Relaxed structures: MgZr3Ni8

One point defect at a time was put into MgZr3Ni8: Ni vacancy (site 4 of 4); Mg-on-Zr antisite (next to 1 Mg, 12 Ni and 3 Zr). The perfect cell has 36 atoms. Its lattice was held, and the atoms relaxed.

MgZr3Ni8 (Cm), relaxed in r2SCAN:
{"group": "Cm", "cell": {"a": 8.393, "b": 4.846, "c": 8.422, "beta": 109.4}, "sites": [["Mg", "2a", 0.4995, 0.5, 0.9987], ["Ni", "2a", 0.0646, 0.5, 0.1991], ["Ni", "2a", 0.0661, 0, 0.6954], ["Ni", "2a", 0.3161, 0.5, 0.4485], ["Ni", "2a", 0.3164, 0, 0.9494], ["Ni", "4b", 0.3147, 0.2486, 0.6954], ["Ni", "4b", 0.3173, 0.2474, 0.1992], ["Zr", "2a", 0.007, 0.5, 0.5207], ["Zr", "2a", 0.1222, 0, 0.3664], ["Zr", "2a", 0.1337, 0.5, 0.9012]]}

MgZr3Ni8 (started in Cm), relaxed in PBEsol (doubtful: it relaxed to a cell whose proportions differ from the given one's by over 8%):
{"group": "R3m", "cell": {"a": 4.822, "c": 23.706}, "sites": [["Mg", "3a", 0, 0, 0], ["Ni", "3a", 0, 0, 0.3163], ["Ni", "3a", 0, 0, 0.8162], ["Ni", "9b", 0.003, 0.5015, 0.0664], ["Ni", "9b", 0.1676, 0.3351, 0.8984], ["Zr", "3a", 0, 0, 0.1226], ["Zr", "3a", 0, 0, 0.5065], ["Zr", "3a", 0, 0, 0.6333]]}

MgZr3Ni8 (started in Cm), relaxed in r2SCAN+rVV10:
{"group": "R3m", "cell": {"a": 4.831, "c": 23.755}, "sites": [["Mg", "3a", 0, 0, 0.9996], ["Ni", "3a", 0, 0, 0.3164], ["Ni", "3a", 0, 0, 0.8161], ["Ni", "9b", 0.0033, 0.5017, 0.0663], ["Ni", "9b", 0.1676, 0.3352, 0.8985], ["Zr", "3a", 0, 0, 0.1222], ["Zr", "3a", 0, 0, 0.5068], ["Zr", "3a", 0, 0, 0.6336]]}

A neutral Ni vacancy (site 4 of 4) in MgZr3Ni8 (Cm), 36-atom cell, relaxed in r2SCAN (doubtful: the result may have an error that comes from the set-up or the analysis):
35
Lattice="0 -8.3928 0 -7.2684 4.1964 0 2.4228 -1.3988 -7.9441" pbc="T T T"
Mg -2.459 -1.378 -7.881
Ni -2.411 -4.183 -7.539
Ni -4.859 0.008 -7.522
Ni -0.005 -0.017 -7.539
Zr -2.396 -6.945 -7.178
Zr -4.875 -2.846 -7.178
Zr -0.026 -2.782 -7.175
Ni 0.002 -7.005 -5.531
Ni -3.624 -4.892 -5.531
Ni -1.199 -4.891 -5.523
Ni 1.288 -4.912 -5.518
Ni -2.427 -2.793 -5.509
Ni -1.218 -0.698 -5.509
Ni 1.213 -0.713 -5.523
Ni -4.793 1.34 -5.518
Zr -4.819 -2.758 -4.14
Zr 0.01 -2.803 -4.136
Zr -2.444 1.356 -4.14
Ni 0.002 -5.591 -3.566
Ni -2.482 -1.365 -3.595
Ni -4.848 2.793 -3.566
Zr 0.02 -8.375 -2.93
Zr -2.428 -4.223 -2.93
Zr -4.882 0.021 -2.834
Ni -3.618 -6.296 -1.579
Ni -1.226 -6.307 -1.586
Ni -4.842 -4.177 -1.586
Ni -0.008 -4.182 -1.563
Ni -6.048 -2.111 -1.579
Ni -3.648 -2.102 -1.593
Ni -1.203 -2.103 -1.618
Ni -2.427 0.014 -1.593
Ni -6.073 2.098 -1.563
Mg -2.401 -4.179 -0.006
Mg -0.004 -0.028 -0.006

A neutral Ni vacancy (site 4 of 4) in MgZr3Ni8 (Cm), 36-atom cell, relaxed in PBEsol (doubtful: it relaxed to a cell whose proportions differ from the given one's by over 8%):
35
Lattice="0 -8.3515 0 -7.2326 4.1757 0 2.4109 -1.3919 -7.902" pbc="T T T"
Mg -2.441 -1.375 -7.857
Ni -2.4 -4.164 -7.496
Ni -4.832 0.006 -7.481
Ni -0.005 -0.015 -7.496
Zr -2.39 -6.92 -7.125
Zr -4.846 -2.822 -7.125
Zr -0.019 -2.773 -7.126
Ni 0.003 -6.971 -5.498
Ni -3.605 -4.869 -5.498
Ni -1.19 -4.861 -5.493
Ni 1.288 -4.893 -5.482
Ni -2.422 -2.775 -5.482
Ni -1.219 -0.691 -5.482
Ni 1.204 -0.715 -5.493
Ni -4.762 1.331 -5.482
Zr -4.8 -2.757 -4.105
Zr 0.003 -2.786 -4.112
Zr -2.424 1.359 -4.105
Ni -2.479 -1.352 -3.581
Ni 0.004 -5.563 -3.547
Ni -4.824 2.778 -3.547
Zr 0.017 -8.339 -2.922
Zr -2.413 -4.197 -2.922
Zr -4.856 0.02 -2.845
Ni -3.603 -6.264 -1.572
Ni -1.218 -6.274 -1.576
Ni -4.819 -4.16 -1.576
Ni -0.006 -4.163 -1.558
Ni -6.02 -2.099 -1.572
Ni -3.63 -2.09 -1.586
Ni -1.199 -2.092 -1.615
Ni -2.416 0.013 -1.586
Ni -6.041 2.087 -1.558
Mg -2.394 -4.164 -0.013
Mg -0.002 -0.021 -0.013

A neutral Ni vacancy (site 4 of 4) in MgZr3Ni8 (Cm), 36-atom cell, relaxed in r2SCAN+rVV10 (doubtful: the result may have an error that comes from the set-up or the analysis):
35
Lattice="0 -8.3671 0 -7.2461 4.1835 0 2.4154 -1.3945 -7.9183" pbc="T T T"
Mg -2.449 -1.375 -7.86
Ni -2.404 -4.171 -7.514
Ni -4.84 0.005 -7.495
Ni -0.005 -0.017 -7.514
Zr -2.39 -6.927 -7.151
Zr -4.857 -2.833 -7.151
Zr -0.024 -2.775 -7.148
Ni 0.002 -6.983 -5.514
Ni -3.613 -4.877 -5.514
Ni -1.195 -4.874 -5.506
Ni 1.285 -4.897 -5.5
Ni -2.423 -2.781 -5.494
Ni -1.218 -0.695 -5.494
Ni 1.208 -0.712 -5.506
Ni -4.778 1.336 -5.5
Zr 0.009 -2.794 -4.12
Zr -4.804 -2.749 -4.125
Zr -2.436 1.352 -4.125
Ni 0.002 -5.574 -3.554
Ni -2.474 -1.361 -3.583
Ni -4.834 2.785 -3.554
Zr 0.019 -8.35 -2.923
Zr -2.42 -4.209 -2.923
Zr -4.866 0.021 -2.829
Ni -3.607 -6.276 -1.573
Ni -1.222 -6.287 -1.58
Ni -4.828 -4.165 -1.58
Ni -0.008 -4.17 -1.558
Ni -6.03 -2.105 -1.573
Ni -3.636 -2.096 -1.587
Ni -1.199 -2.097 -1.611
Ni -2.418 0.014 -1.587
Ni -6.054 2.092 -1.558
Mg -2.395 -4.168 -0.008
Mg -0.003 -0.025 -0.008

A neutral Mg-on-Zr antisite (next to 1 Mg, 12 Ni and 3 Zr) in MgZr3Ni8 (Cm), 36-atom cell, relaxed in r2SCAN:
36
Lattice="0 -8.3928 0 -7.2684 4.1964 0 2.4228 -1.3988 -7.9441" pbc="T T T"
Ni -2.423 -4.191 -7.54
Ni -4.842 -0.002 -7.545
Ni -0.005 -0.003 -7.54
Zr -2.401 -6.993 -7.124
Zr -4.835 -2.817 -7.124
Zr -0.032 -2.779 -7.121
Ni -3.632 -0.7 -5.55
Ni 1.212 -9.081 -5.523
Ni -0.01 -7 -5.523
Ni -3.634 -4.884 -5.523
Ni -1.221 -4.902 -5.523
Ni 1.214 -4.894 -5.543
Ni -2.411 -2.801 -5.526
Ni -1.202 -0.708 -5.526
Ni -4.846 1.396 -5.543
Zr 0.073 -2.84 -4.082
Zr -4.846 -2.712 -4.09
Zr -2.497 1.357 -4.09
Ni -4.845 -5.576 -3.555
Ni -0.016 -5.605 -3.555
Ni -2.409 -1.407 -3.558
Zr 0 -8.389 -2.949
Zr -2.426 -4.198 -2.949
Mg -4.844 -0.001 -2.922
Ni -3.622 -6.286 -1.578
Ni -1.225 -6.303 -1.571
Ni -4.845 -4.181 -1.571
Ni -0.014 -4.191 -1.581
Ni -6.059 -2.114 -1.578
Ni -3.633 -2.111 -1.578
Ni -1.2 -2.105 -1.574
Ni -2.411 0.006 -1.578
Ni -6.069 2.107 -1.581
Mg -4.862 0.01 -0.114
Mg -2.405 -4.186 -0.015
Mg 0 -0.021 -0.015

A neutral Mg-on-Zr antisite (next to 1 Mg, 12 Ni and 3 Zr) in MgZr3Ni8 (Cm), 36-atom cell, relaxed in PBEsol (doubtful: it relaxed to a cell whose proportions differ from the given one's by over 8%):
36
Lattice="0 -8.3515 0 -7.2326 4.1757 0 2.4109 -1.3919 -7.902" pbc="T T T"
Ni -2.411 -4.17 -7.497
Ni -4.818 -0.002 -7.502
Ni -0.005 -0.003 -7.497
Zr -2.392 -6.96 -7.079
Zr -4.812 -2.8 -7.079
Zr -0.028 -2.767 -7.077
Ni 1.206 -9.035 -5.492
Ni -0.011 -6.966 -5.493
Ni -3.616 -4.859 -5.493
Ni -1.216 -4.879 -5.492
Ni 1.207 -4.871 -5.512
Ni -2.398 -2.788 -5.495
Ni -3.614 -0.697 -5.519
Ni -1.196 -0.705 -5.495
Ni -4.822 1.39 -5.512
Zr 0.067 -2.822 -4.056
Zr -4.822 -2.705 -4.063
Zr -2.479 1.353 -4.063
Ni -0.016 -5.578 -3.537
Ni -4.821 -5.549 -3.537
Ni -2.396 -1.4 -3.54
Zr 0.001 -8.348 -2.943
Zr -2.414 -4.178 -2.943
Mg -4.821 -0.001 -2.92
Ni -3.604 -6.252 -1.569
Ni -1.217 -6.271 -1.564
Ni -4.821 -4.162 -1.564
Ni -0.016 -4.171 -1.573
Ni -6.031 -2.105 -1.569
Ni -3.613 -2.103 -1.57
Ni -1.195 -2.094 -1.568
Ni -2.396 0.005 -1.57
Ni -6.039 2.099 -1.573
Mg -4.836 0.008 -0.116
Mg -2.396 -4.167 -0.022
Mg 0 -0.017 -0.022

A neutral Mg-on-Zr antisite (next to 1 Mg, 12 Ni and 3 Zr) in MgZr3Ni8 (Cm), 36-atom cell, relaxed in r2SCAN+rVV10:
36
Lattice="0 -8.3671 0 -7.2461 4.1835 0 2.4154 -1.3945 -7.9183" pbc="T T T"
Ni -2.415 -4.179 -7.516
Ni -4.828 -0.002 -7.521
Ni -0.004 -0.003 -7.516
Zr -2.394 -6.972 -7.1
Zr -4.821 -2.807 -7.1
Zr -0.03 -2.772 -7.096
Ni 1.209 -9.053 -5.505
Ni -0.01 -6.978 -5.506
Ni -3.623 -4.869 -5.506
Ni -1.217 -4.888 -5.505
Ni 1.21 -4.879 -5.526
Ni -2.404 -2.792 -5.509
Ni -3.621 -0.698 -5.533
Ni -1.199 -0.706 -5.509
Ni -4.831 1.392 -5.526
Zr 0.073 -2.831 -4.067
Zr -4.831 -2.704 -4.075
Zr -2.489 1.353 -4.075
Ni -4.83 -5.56 -3.543
Ni -0.015 -5.588 -3.543
Ni -2.402 -1.402 -3.547
Zr 0 -8.364 -2.942
Zr -2.418 -4.185 -2.942
Mg -4.829 -0.001 -2.914
Ni -3.611 -6.267 -1.572
Ni -1.221 -6.284 -1.565
Ni -4.83 -4.168 -1.565
Ni -0.013 -4.178 -1.576
Ni -6.039 -2.106 -1.572
Ni -3.623 -2.104 -1.573
Ni -1.197 -2.098 -1.568
Ni -2.405 0.006 -1.573
Ni -6.049 2.1 -1.576
Mg -4.846 0.009 -0.114
Mg -2.398 -4.173 -0.016
Mg 0 -0.02 -0.016
